Computed properties of ScSbSTe2 (Pm)

This crystal was built from BiSbSTe2 (Pm; itself made from BiSbTe3 by substitution) by replacing Bi by Sc.

We optimised the atoms and lattice with plane-wave PBEsol in VASP, keeping the symmetry. We then ran r2SCAN (VASP) on the result. For comparison we relaxed it with the machine-learned potential MACE-MPA-0.

Computing times, on virtual CPUs of a shared server
Method | k-points | One run
PBEsol (VASP) | 5×8×3 | 5.2 min on 1 CPU
r2SCAN (VASP) | 5×8×3 | 7 min on 2 CPUs
MACE-MPA-0 | n/a | under 1 s on 1 CPU
One run is the wall time to compute the 10-atom cell from scratch, at fixed geometry with those k-points, plus any analysis of its bands, orbitals and charges, which differs between methods.

Spin-orbit coupling is left out of the properties listed below, though the crystal holds Te. The formation energy's elemental references include the S8 molecule.

The crystal is monoclinic (Pm). Its primitive cell in POSCAR format:
ScSbSTe2
1.0
6.9925 0 -0.0219
0 4.0396 0
-2.5727 0 9.9691
S Sb Te Sc
2 2 4 2
Direct
0.7879 0 0.331
0.7169 0.5 0.6879
0.4168 0 0.1989
0.8967 0.5 0.1995
0.9992 0 0.9924
0.2016 0 0.6448
0.4901 0.5 0.9776
0.3081 0.5 0.3738
0.607 0 0.7956
0.0758 0.5 0.7985

Band gap (eV): PBEsol gives 0.83, r2SCAN gives 0.96
Formation energy (eV/atom): PBEsol gives −0.771, MACE-MPA-0 gives −0.781
Volume per atom (Å³): PBEsol gives 28.14, MACE-MPA-0 gives 30.59
Bulk modulus (GPa): MACE-MPA-0 gives 23
Harmonic-mean hole mass (m_e): PBEsol gives 0.62

In PBEsol the gap is indirect; the conduction edge is mainly Sc d and Sb p.

At 0 K, MACE-MPA-0 finds no imaginary vibration in a supercell of 80 atoms.